Relaxed structures: PtSiGe

The Ge and Si atoms of PtSiGe were arranged in different patterns on the sites that they share. All patterns used one cell of 12 atoms with 8 of these sites, and the atoms and the lattice relaxed.

PtSiGe (P4/nmm), relaxed in r2SCAN (VASP):
{"group": "P4/nmm", "origin": 2, "cell": {"a": 4.11, "c": 6.044}, "sites": [["Ge", "2b", 0.25, 0.75, 0.5], ["Pt", "2c", 0.25, 0.25, 0.2252], ["Si", "2a", 0.25, 0.75, 0]]}

PtSiGe (P4/nmm), relaxed in PBEsol (GPAW):
{"group": "P4/nmm", "origin": 2, "cell": {"a": 4.113, "c": 6.014}, "sites": [["Ge", "2b", 0.25, 0.75, 0.5], ["Pt", "2c", 0.25, 0.25, 0.227], ["Si", "2a", 0.25, 0.75, 0]]}

PtSiGe (P42/mmc), relaxed in r2SCAN (VASP):
{"group": "P4_2/mmc", "cell": {"a": 4.129, "c": 6.003}, "sites": [["Ge", "2f", 0.5, 0.5, 0.25], ["Pt", "2c", 0, 0.5, 0], ["Si", "2e", 0, 0, 0.25]]}

PtSiGe (P42/mmc), relaxed in PBEsol (GPAW):
{"group": "P4_2/mmc", "cell": {"a": 4.18, "c": 5.848}, "sites": [["Ge", "2f", 0.5, 0.5, 0.25], ["Pt", "2c", 0, 0.5, 0], ["Si", "2e", 0, 0, 0.25]]}

PtSiGe (Imma), relaxed in PBEsol (GPAW):
{"group": "Imma", "cell": {"a": 5.869, "b": 11.907, "c": 5.834}, "sites": [["Ge", "8g", 0.25, 0.127, 0.75], ["Pt", "4a", 0, 0, 0], ["Pt", "4e", 0, 0.25, 0.4713], ["Si", "8g", 0.25, 0.123, 0.25]]}

PtSiGe (I-4), relaxed in PBEsol (GPAW):
{"group": "I-4", "cell": {"a": 5.836, "c": 11.96}, "sites": [["Ge", "2a", 0, 0, 0], ["Ge", "2c", 0, 0.5, 0.25], ["Ge", "4f", 0, 0.5, 0.0027], ["Pt", "8g", 0.235, 0.7488, 0.6308], ["Si", "2b", 0, 0, 0.5], ["Si", "2d", 0, 0.5, 0.75], ["Si", "4e", 0, 0, 0.2485]]}
